Relaxed structures: CaMnSi

In CaMnSi, one Si atom in 8 was replaced by Ga or Ge. All runs used one cell of 24 atoms, in which the atoms and the lattice relaxed.

Ga substituting for Si in CaMnSi (P4/nmm), 1 in 8, spin-polarized, relaxed in PBE (VASP):
{"group": "I4mm", "cell": {"a": 7.919, "c": 15.43}, "sites": [["Ca", "2a", 0, 0, 0.4131], ["Ca", "2a", 0, 0, 0.9102], ["Ca", "4b", 0, 0.5, 0.4133], ["Ca", "8c", 0.2459, 0.2459, 0.0873], ["Ga", "2a", 0, 0, 0.6536], ["Mn", "8d", 0, 0.2519, 0.2507], ["Mn", "8d", 0, 0.2537, 0.7508], ["Si", "2a", 0, 0, 0.1661], ["Si", "4b", 0, 0.5, 0.161], ["Si", "8c", 0.2489, 0.2489, 0.3382]]}

Ge substituting for Si in CaMnSi (P4/nmm), 1 in 8, spin-polarized, relaxed in PBE (VASP):
{"group": "I4mm", "cell": {"a": 7.885, "c": 15.474}, "sites": [["Ca", "2a", 0, 0, 0.4134], ["Ca", "2a", 0, 0, 0.9124], ["Ca", "4b", 0, 0.5, 0.4121], ["Ca", "8c", 0.2469, 0.2469, 0.0875], ["Ge", "2a", 0, 0, 0.652], ["Mn", "8d", 0, 0.2491, 0.7502], ["Mn", "8d", 0, 0.2501, 0.2509], ["Si", "2a", 0, 0, 0.1641], ["Si", "4b", 0, 0.5, 0.1635], ["Si", "8c", 0.25, 0.25, 0.3382]]}
